Relaxed structures: CaZnIn5

In CaZnIn5, one In atom in 20 (12-fold site) was replaced by Ga or Pb. All runs used one cell of 28 atoms, in which the atoms and the lattice relaxed.

CaZnIn5 (P4/mmm), relaxed in HSEsol:
{"group": "P4/mmm", "cell": {"a": 4.787, "c": 7.405}, "sites": [["Ca", "1a", 0, 0, 0], ["In", "1c", 0.5, 0.5, 0], ["In", "4i", 0, 0.5, 0.2943], ["Zn", "1b", 0, 0, 0.5]]}

Ga substituting for In (12-fold site) in CaZnIn5 (P4/mmm), 1 in 20, relaxed in r2SCAN:
{"group": "I4/mmm", "cell": {"a": 9.553, "c": 15.082}, "sites": [["Ca", "8h", 0.2469, 0.2469, 0.5], ["Ga", "2b", 0, 0, 0.5], ["In", "2a", 0, 0, 0], ["In", "4c", 0, 0.5, 0], ["In", "16n", 0, 0.2434, 0.353], ["In", "16n", 0, 0.252, 0.1468], ["Zn", "8f", 0.25, 0.25, 0.25]]}

Ga substituting for In (12-fold site) in CaZnIn5 (P4/mmm), 1 in 20, relaxed in PBEsol:
{"group": "I4/mmm", "cell": {"a": 9.458, "c": 14.983}, "sites": [["Ca", "8h", 0.2474, 0.2474, 0.5], ["Ga", "2b", 0, 0, 0.5], ["In", "2a", 0, 0, 0], ["In", "4c", 0, 0.5, 0], ["In", "16n", 0, 0.2435, 0.3536], ["In", "16n", 0, 0.2519, 0.1469], ["Zn", "8f", 0.25, 0.25, 0.25]]}

Ga substituting for In (12-fold site) in CaZnIn5 (P4/mmm), 1 in 20, relaxed in HSE06:
{"group": "I4/mmm", "cell": {"a": 9.622, "c": 15.175}, "sites": [["Ca", "8h", 0.2473, 0.2473, 0.5], ["Ga", "2b", 0, 0, 0.5], ["In", "2a", 0, 0, 0], ["In", "4c", 0, 0.5, 0], ["In", "16n", 0, 0.2434, 0.3534], ["In", "16n", 0, 0.252, 0.1468], ["Zn", "8f", 0.25, 0.25, 0.25]]}

Pb substituting for In (12-fold site) in CaZnIn5 (P4/mmm), 1 in 20, relaxed in r2SCAN:
{"group": "I4/mmm", "cell": {"a": 9.607, "c": 15.22}, "sites": [["Ca", "8h", 0.249, 0.249, 0.5], ["In", "2a", 0, 0, 0], ["In", "4c", 0, 0.5, 0], ["In", "16n", 0, 0.2489, 0.1468], ["In", "16n", 0, 0.2555, 0.3498], ["Pb", "2b", 0, 0, 0.5], ["Zn", "8f", 0.25, 0.25, 0.25]]}

Pb substituting for In (12-fold site) in CaZnIn5 (P4/mmm), 1 in 20, relaxed in PBEsol:
{"group": "I4/mmm", "cell": {"a": 9.518, "c": 15.101}, "sites": [["Ca", "8h", 0.2493, 0.2493, 0.5], ["In", "2a", 0, 0, 0], ["In", "4c", 0, 0.5, 0], ["In", "16n", 0, 0.2488, 0.1465], ["In", "16n", 0, 0.2554, 0.3503], ["Pb", "2b", 0, 0, 0.5], ["Zn", "8f", 0.25, 0.25, 0.25]]}

Pb substituting for In (12-fold site) in CaZnIn5 (P4/mmm), 1 in 20, relaxed in HSE06:
{"group": "I4/mmm", "cell": {"a": 9.693, "c": 15.264}, "sites": [["Ca", "8h", 0.249, 0.249, 0.5], ["In", "2a", 0, 0, 0], ["In", "4c", 0, 0.5, 0], ["In", "16n", 0, 0.2491, 0.1465], ["In", "16n", 0, 0.2554, 0.3502], ["Pb", "2b", 0, 0, 0.5], ["Zn", "8f", 0.25, 0.25, 0.25]]}

Pb substituting for In (12-fold site) in CaZnIn5 (P4/mmm), 1 in 20, relaxed in HSEsol:
{"group": "I4/mmm", "cell": {"a": 9.526, "c": 15.086}, "sites": [["Ca", "8h", 0.249, 0.249, 0.5], ["In", "2a", 0, 0, 0], ["In", "4c", 0, 0.5, 0], ["In", "16n", 0, 0.2488, 0.1464], ["In", "16n", 0, 0.2556, 0.3503], ["Pb", "2b", 0, 0, 0.5], ["Zn", "8f", 0.25, 0.25, 0.25]]}
